Relaxed structures: Ag2CdSnSSe3

In Ag2CdSnSSe3, one Sn atom in 4 was replaced by Cr or Fe. All runs used one cell of 32 atoms, in which the atoms and the lattice relaxed.

Cr substituting for Sn in Ag2CdSnSSe3 (Cm), 1 in 4, spin-polarized, relaxed in r2SCAN:
32
Lattice="0 8.4059 0 -8.2642 -4.2029 6.0787 8.3358 4.2029 6.0797" pbc="T T T"
Se 0.111 4.203 1.361
S -0.07 0 1.517
Cd -2.052 4.203 2.913
Cd 2.098 8.406 2.929
Sn -2.024 0 2.981
Sn 2.112 4.203 2.954
Se -2.05 2.054 4.493
Se 2.081 2.169 4.494
Se 2.081 6.237 4.494
Se -2.05 6.352 4.493
Ag 8.226 6.155 6.011
Ag 4.245 6.415 6.017
Ag 4.245 10.397 6.017
Ag 8.226 10.656 6.011
Ag 0.015 2.307 6.149
Ag 0.015 6.099 6.149
Ag -4.131 -2.043 6.151
Ag -4.131 2.043 6.151
Se 4.293 4.203 7.479
Se 0.162 8.406 7.475
S -4.174 0 7.618
Se -3.879 4.203 7.636
S 4.147 8.406 7.574
S -0.129 4.203 7.757
Cd -2.017 0 9.037
Cr -1.961 4.203 9.008
Cd 2.105 4.203 9.036
Sn 2.191 8.406 9.026
Se -2.014 2.303 10.397
Se -2.014 6.102 10.397
Se 2.149 2.026 10.577
Se 2.149 6.38 10.577

Cr substituting for Sn in Ag2CdSnSSe3 (Cm), 1 in 4, spin-polarized, relaxed in PBEsol:
32
Lattice="0 8.3562 0 -8.212 -4.1781 5.951 8.2849 4.1781 5.9544" pbc="T T T"
Se 0.092 4.178 1.296
S -0.061 0 1.432
Cd -2.04 4.178 2.849
Sn -2.012 0 2.918
Sn 2.097 4.178 2.896
Cd 2.067 8.356 2.858
Se -2.039 2.062 4.436
Se 2.064 2.133 4.437
Se 2.064 6.223 4.437
Se -2.039 6.294 4.436
Ag 8.183 6.133 5.884
Ag 4.218 6.375 5.887
Ag 4.218 10.337 5.887
Ag 8.183 10.579 5.884
Ag -4.103 -2.03 6.035
Ag -4.103 2.03 6.035
Ag 0.011 2.282 6.035
Ag 0.011 6.075 6.035
Se 4.253 4.178 7.277
Se 0.144 8.356 7.297
S -4.124 0 7.434
S 4.149 8.356 7.37
Se -3.853 4.178 7.471
S -0.132 4.178 7.581
Cr -1.945 4.178 8.81
Cd 2.097 4.178 8.839
Sn 2.192 8.356 8.838
Cd -2.003 0 8.866
Se -1.997 2.305 10.188
Se -1.997 6.051 10.188
Se 2.141 2.035 10.392
Se 2.141 6.321 10.392

Fe substituting for Sn in Ag2CdSnSSe3 (Cm), 1 in 4, spin-polarized, relaxed in r2SCAN:
32
Lattice="0 8.3856 0 -8.2359 -4.1928 6.1262 8.2928 4.1928 6.107" pbc="T T T"
Se 0.103 4.193 1.383
S -0.067 0 1.547
Cd -2.053 4.193 2.948
Cd 2.117 8.386 2.927
Sn -2.024 0 3.005
Sn 2.111 4.193 2.973
Se -2.046 2.046 4.534
Se 2.101 2.156 4.516
Se 2.101 6.229 4.516
Se -2.046 6.34 4.534
Ag 8.16 6.135 6.052
Ag 4.267 6.397 6.063
Ag 4.267 10.374 6.063
Ag 8.16 10.637 6.052
Ag -4.134 -2.043 6.184
Ag -4.134 2.043 6.184
Ag 0.04 2.302 6.167
Ag 0.04 6.083 6.167
Se 4.245 4.193 7.544
Se 0.136 8.386 7.512
Se -3.893 4.193 7.65
S 4.108 8.386 7.627
S -4.164 0 7.655
S -0.129 4.193 7.755
Cd -2.023 0 9.119
Fe -1.964 4.193 9.063
Cd 2.037 4.193 9.07
Sn 2.15 8.386 9.083
Se -2.015 2.272 10.476
Se -2.015 6.113 10.476
Se 2.1 2.028 10.639
Se 2.1 6.358 10.639

Fe substituting for Sn in Ag2CdSnSSe3 (Cm), 1 in 4, spin-polarized, relaxed in PBEsol:
32
Lattice="0 8.3316 0 -8.1907 -4.1658 5.9905 8.2479 4.1658 5.9725" pbc="T T T"
Se 0.083 4.166 1.312
S -0.061 0 1.454
Cd 2.085 8.332 2.845
Sn -2.012 0 2.94
Cd -2.042 4.166 2.879
Sn 2.097 4.166 2.908
Se 2.082 2.12 4.45
Se 2.082 6.212 4.45
Se -2.035 2.054 4.473
Se -2.035 6.278 4.473
Ag 8.122 6.11 5.909
Ag 4.235 6.352 5.922
Ag 4.235 10.311 5.922
Ag 8.122 10.553 5.909
Ag 0.036 2.28 6.046
Ag 0.036 6.052 6.046
Ag -4.108 -2.032 6.062
Ag -4.108 2.032 6.062
Se 4.21 4.166 7.33
Se 0.119 8.332 7.327
S 4.113 8.332 7.411
S -4.117 0 7.465
Se -3.857 4.166 7.487
S -0.143 4.166 7.581
Cd -2.01 0 8.934
Fe -1.947 4.166 8.858
Cd 2.032 4.166 8.858
Sn 2.154 8.332 8.883
Se -2.005 2.284 10.246
Se -2.005 6.047 10.246
Se 2.096 2.036 10.44
Se 2.096 6.296 10.44
